Hexagonal YLuNi4Sb2 from first principles

YLuNi4Sb2 was built from YPd2Sb (P63/mmc) by replacing Pd by Ni, then making a 1 + 1 superlattice of Y and Lu (0001) planes (on the ordered crystal's own axes).

How was it computed?
VASP relaxed the cell in r2SCAN, with PBE PAW potentials (Ni, Y_sv, Sb, Lu), a 500 eV cutoff, Gaussian smearing of 0.1 eV. That geometry also served for all-electron LDA (VWN) (FLEUR). A copy was also relaxed with PBEsol (VASP) and the machine-learned potential PET-OMat-S.

Computing times, on virtual CPUs of a shared Intel Xeon server
Method | k-points | One run
r2SCAN (VASP) | 11×11×5 | not given
r2SCAN (GPAW) | 11×11×5 | 4.2 min on 8 CPUs
PBEsol (VASP) | 11×11×5 | not given
LDA (VWN) (FLEUR) | 11×11×5 | not given
MS-PBEl (VASP) | 11×11×5 | not given
SCAN (VASP) | 11×11×5 | not given
PET-OMat-S | n/a | under 1 s on 1 CPU
PBEsol+DMFT (w2dynamics) | 10×10×4 | not given
One run is the wall time to compute the 8-atom cell from scratch, at fixed geometry with those k-points, plus any analysis of its bands, orbitals and charges, which differs between methods. DMFT's k-points and times are for primitive cells, which can have fewer atoms, and one run covers its bands and all the iterations of its loop.

The properties listed below are for a state with no moment on Ni. The density of states is a broadened average over interpolated bands, and can be 20% or more from the value at the Fermi level itself.

What does the calculation predict?
Formation energy (eV/atom): r2SCAN gives −0.617, PBEsol gives −0.624, PET-OMat-S gives −0.591
Volume per atom (Å³): r2SCAN gives 17.08, PBEsol gives 16.68, PET-OMat-S gives 17.30
Bulk modulus (GPa): PET-OMat-S gives 114
Density of states within 0.4 eV of E_F (states/eV per atom): r2SCAN gives 0.59, PBEsol gives 0.62, LDA (VWN) gives 0.64

It has no band gap in r2SCAN, and the states at the Fermi level are mainly Ni d. Dynamical mean-field theory (PBEsol+DMFT in w2dynamics; U = 8.5 eV and J = 0.93 eV on Ni d; a static U of 2 eV on Sb p; no 4f states) describes the paramagnet at 600 K. Such results depend on U and J, and some true Mott insulators stay metals. The paramagnet is a Fermi liquid. It has a mass enhancement of 1.3 and no large unscreened d moment.

What is known of its stability?
At 0 K, PET-OMat-S finds no imaginary vibration in a supercell of 32 atoms.

Where are the atoms?
The crystal is hexagonal (P-6m2). Its primitive cell in fractional coordinates:
a, b, c = 4.256, 4.256, 8.71 Å; α, β, γ = 90°, 90°, 120°
Lu 0.3333 0.6667 0.25
Y 0.6667 0.3333 0.75
Ni 0.3333 0.6667 0.5799
Ni 0.6667 0.3333 0.4087
Ni 0.6667 0.3333 0.0913
Ni 0.3333 0.6667 0.9201
Sb 0 0 0.0035
Sb 0 0 0.4965